Relaxed structures: Hf3ZrCN3

One point defect at a time was put into Hf3ZrCN3: C vacancy; N vacancy (next to 4 Hf and 2 Zr); Hf vacancy (next to 2 C and 4 N). The perfect cell has 32 atoms. Its lattice was held, and the atoms relaxed.

A neutral C vacancy in Hf3ZrCN3 (I4mm), 32-atom cell, relaxed in PBE (VASP):
{"group": "I4mm", "cell": {"a": 6.471, "c": 18.356}, "sites": [["C", "2a", 0, 0, 0.124], ["C", "4b", 0, 0.5, 0.3734], ["Hf", "2a", 0, 0, 0.0004], ["Hf", "2a", 0, 0, 0.4992], ["Hf", "4b", 0, 0.5, 0.2505], ["Hf", "8c", 0.2449, 0.2449, 0.1247], ["Hf", "8c", 0.2499, 0.2499, 0.8752], ["N", "2a", 0, 0, 0.3782], ["N", "2a", 0, 0, 0.8756], ["N", "4b", 0, 0.5, 0.1271], ["N", "8c", 0.25, 0.25, 0.7498], ["N", "8c", 0.25, 0.25, 0.4995], ["Zr", "2a", 0, 0, 0.2496], ["Zr", "2a", 0, 0, 0.7505], ["Zr", "4b", 0, 0.5, 0.4999]]}

A neutral N vacancy (next to 4 Hf and 2 Zr) in Hf3ZrCN3 (I4mm), 32-atom cell, relaxed in PBE (VASP):
31
Lattice="4.5758 -4.5758 0 -4.5758 -4.5758 0 0 4.5758 -9.1778" pbc="T T T"
N -2.288 0 -9.174
N 2.288 0 -9.174
Zr -2.256 2.288 -9.153
N 0 2.288 -9.175
Zr 2.256 2.288 -9.153
N 0 -4.576 -6.901
C -2.279 -2.288 -6.858
C 2.279 -2.288 -6.858
Hf -2.288 0 -6.914
N 0 0.001 -6.901
Hf 2.288 0 -6.914
Hf 0 2.288 -6.865
Hf 0 -2.288 -6.813
N 0 -6.864 -4.572
N -2.288 -4.576 -4.585
Zr 0 -4.574 -4.555
N 2.288 -4.576 -4.585
Hf -2.29 -2.288 -4.623
N 0 -2.288 -4.598
Hf 2.29 -2.288 -4.623
Zr 0 -0.001 -4.555
Hf 0 -6.864 -2.363
Hf -2.288 -4.576 -2.264
C 0 -4.579 -2.27
Hf 2.288 -4.576 -2.264
N -2.293 -2.288 -2.342
Hf 0 -2.288 -2.316
N 2.293 -2.288 -2.342
C 0 0.003 -2.27
Hf 0 -4.501 -0.023
Hf 0 -0.075 -0.023

A neutral Hf vacancy (next to 2 C and 4 N) in Hf3ZrCN3 (I4mm), 32-atom cell, relaxed in PBE (VASP):
31
Lattice="4.5758 -4.5758 0 -4.5758 -4.5758 0 0 4.5758 -9.1778" pbc="T T T"
N 0 -2.288 -9.165
N 2.288 0 -9.157
N 0 2.288 -9.165
Zr 2.288 -2.329 -9.091
Zr -2.288 -2.246 -9.091
Hf -4.513 0 -9.13
Hf -0.063 0 -9.13
N -0.094 -4.576 -6.919
C -2.288 -2.335 -6.868
Hf 0 -2.288 -6.879
C 2.288 -2.241 -6.868
N 0.094 0 -6.919
Hf 2.288 0 -6.878
Hf 0 2.288 -6.879
Hf 2.288 -2.335 -4.669
Hf -2.288 -2.241 -4.669
Zr 0.059 -4.576 -4.635
N 0 -2.288 -4.59
Zr -0.059 0 -4.635
N 2.288 0 -4.599
N 0 2.288 -4.59
N 2.288 -4.576 -4.452
Hf -2.288 -4.576 -2.354
Hf 0 -6.864 -2.302
C 0.001 -4.576 -2.271
N -2.288 -2.288 -2.325
Hf 0 -2.288 -2.302
N 2.288 -2.287 -2.325
C -0.001 0 -2.271
Hf 2.288 -4.576 -2.235
N -2.288 -4.576 -0.131
